Tetragonal HfTaAg from first principles

The starting structure is a calculated one from the Alexandria database (agm001037498).

How was it computed?
We optimised the atoms and lattice with plane-wave r2SCAN in our DFT code, keeping the symmetry. We then ran the hybrid HSE06 (our DFT code) on the result. For comparison we relaxed it with PBEsol (our DFT code) and the machine-learned potential PET-OMat-S.

Computing times, on virtual CPUs of a shared AMD EPYC server
Method | k-points | One run
r2SCAN (our DFT code) | 11×11×4 | 56 s on 1 CPU
r2SCAN (VASP) | 11×11×4 | not given
PBEsol (our DFT code) | 11×11×4 | 38 s on 1 CPU
OFR2 (VASP) | 11×11×4 | not given
r2SCAN+D3(BJ) (our DFT code) | 11×11×4 | 59 s on 1 CPU
MS-PBEl (VASP) | 11×11×4 | not given
HSE06 (our DFT code) | 10×10×4 | 68 s on 8 CPUs
PET-OMat-S | n/a | under 1 s on 1 CPU
One run is the wall time to compute the 6-atom cell from scratch, at fixed geometry with those k-points, plus any analysis of its bands, orbitals and charges, which differs between methods.

HSE06 tends to make a metal's bands too wide and its moments too large, so a GGA is often nearer to measurement. The density of states is a broadened average over interpolated bands, and can be 20% or more from the value at the Fermi level itself.

Where are the atoms?
{"space_group": "P4/nmm (No. 129, origin choice 1)", "abc_angstrom": [3.415, 3.415, 9.684], "angles": [90, 90, 90], "sites": [["Ag", "2c", 0, 0.5, 0.0775], ["Hf", "2c", 0.5, 0, 0.2455], ["Ta", "2c", 0, 0.5, 0.4233]]}

What does the calculation predict?
Property | r2SCAN | HSE06 | PBEsol | PET-OMat-S
Formation energy (eV/atom) | −0.045 | n/a | −0.074 | −0.073
Volume per atom (Å³) | 18.82 | n/a | 18.35 | 19.13
Bulk modulus (GPa) | n/a | n/a | 152 | 130
Density of states at E_F (states/eV per atom) | 0.80 | 0.63 | 0.83 | n/a
Shear modulus (GPa) | n/a | n/a | 62 | 56
Debye temperature from elasticity (K) | n/a | n/a | 266 | 254

It has no band gap in r2SCAN, and the states at the Fermi level are mainly Ta d and Hf d. It has none in HSE06 either.

What is known of its stability?
At 0 K, PBEsol finds no imaginary vibration at the zone centre.